Tetragonal RhSi4O10 from first principles

This crystal was modelled from CoSi4O10 (P4/ncc) by replacing Co by Rh.

How was it computed?
The geometry is from HSE06+D3 (VASP, 520 eV cutoff) under symmetry constraints. Values from r2SCAN+D3(BJ) (our DFT code) follow a separate relaxation.

Computing times, on virtual CPUs of a shared AMD EPYC server
Method | k-points | One run
HSE06+D3 (VASP) | 2×2×1 | not given
r2SCAN+D3(BJ) (our DFT code) | 3×3×2 | 3.1 min on 4 CPUs
r2SCAN+rVV10 (our DFT code) | 3×3×2 | 57 s on 6 CPUs
DD-r2SCANH (our DFT code) | 2×2×1 | 2.1 min on 6 CPUs
One run is the wall time to compute the 60-atom cell from scratch, at fixed geometry with those k-points, plus any analysis of its bands, orbitals and charges, which differs between methods. One run of DD-r2SCANH (our DFT code) leaves out the run for its permittivity. Semilocal runs correct the energies, forces and stresses of HSE06+D3 (VASP) for a coarse k-mesh, and a single run's time leaves them out.

HSE06+D3 (VASP): In tests on layered crystals, this functional mostly had a layer's own lattice within 1%, but put the layers 2 to 3% too far apart. The HSE06+D3 k-mesh is coarse, which can put its gap about 0.05 eV off. Bulk RhSi4O10 was computed with parallel spins. At its relaxed geometry under rVV10, the lower of two antiparallel starts ends within 15 meV per magnetic atom, so the true order is left open. That test may not hold for HSE06+D3, which finds much larger moments.

Where are the atoms?
{"space_group": "P4/ncc (No. 130, origin choice 1)", "abc_angstrom": [7.372, 7.372, 15.422], "angles": [90, 90, 90], "sites": [["O", "16g", 0.39, 0.2267, 0.0894], ["O", "16g", 0.0409, 0.2512, 0.1302], ["O", "8f", 0.2916, 0.2916, 0.25], ["Si", "16g", 0.2416, 0.3269, 0.1499], ["Rh", "4c", 0.5, 0, 0.0825]]}

What does the calculation predict?
Band gap (eV): HSE06+D3 gives 2.74, r2SCAN+D3(BJ) gives 1.32
Formation energy (eV/atom): r2SCAN+D3(BJ) gives −2.402
Spin moment per atom (μB): HSE06+D3 gives 0.20, r2SCAN+D3(BJ) gives 0.20
Volume per atom (Å³): HSE06+D3 gives 13.97, r2SCAN+D3(BJ) gives 13.54

In HSE06+D3 the valence edge is mainly O p and Rh d; the conduction edge is mainly Rh d and O p. The hybrid DD-r2SCANH in our DFT code disagrees on the band gap, giving 4.41 eV. PBEsol+DMFT in the program w2dynamics has no result, as its self-consistent loop didn't settle.

What is known of its stability?
At 0 K, rVV10 in our DFT code finds it unstable, with imaginary vibration at the zone centre (down to 51i cm⁻¹).